Sb2Al3P4As (R3m)

Sb2Al3P4As was modelled from In2Al3P4As (R3m; itself made from AlP by substitution) by replacing In by Sb.

How was it computed?
We optimised the atoms and lattice with plane-wave PBEsol in VASP, keeping the symmetry. For comparison we relaxed it with the machine-learned potential MACE-MPA-0.

Computing times, on virtual CPUs of a shared server
Method | k-points | One run
PBEsol (VASP) | 10×10×10 | 2.4 min on 4 CPUs
revTPSS (VASP) | 10×10×10 | 14 min on 2 CPUs
MACE-MPA-0 | n/a | 1 s on 1 CPU
One run is the wall time to compute the 10-atom cell from scratch, at fixed geometry with those k-points, plus any analysis of its bands, orbitals and charges, which differs between methods.

A machine-learned potential finds that this structure, once disturbed, distorts and gains at least 93 meV per atom. The density of states is a broadened average over interpolated bands, and can be 20% or more from the value at the Fermi level itself. The formation energy's elemental references include orthorhombic P.

Where are the atoms?
The crystal is trigonal, R3m (No. 160, hexagonal axes), with a = 3.870 Å, c = 57.007 Å. Its sites are Al 3a (0, 0, 0.9971), 3a (0, 0, 0.6089), 3a (0, 0, 0.7995); P 3a (0, 0, 0.6516), 3a (0, 0, 0.8423), 3a (0, 0, 0.4550), 3a (0, 0, 0.0397); As 3a (0, 0, 0.2590); Sb 3a (0, 0, 0.1998), 3a (0, 0, 0.3971).

What does the calculation predict?
Formation energy (eV/atom): PBEsol gives −0.085, MACE-MPA-0 gives −0.194
Volume per atom (Å³): PBEsol gives 24.64, MACE-MPA-0 gives 25.26
Density of states at E_F (states/eV per atom): PBEsol gives 0.25

It has no band gap in PBEsol.

What is known of its stability?
At 0 K, MACE-MPA-0 finds a vibration that is very soft or unstable.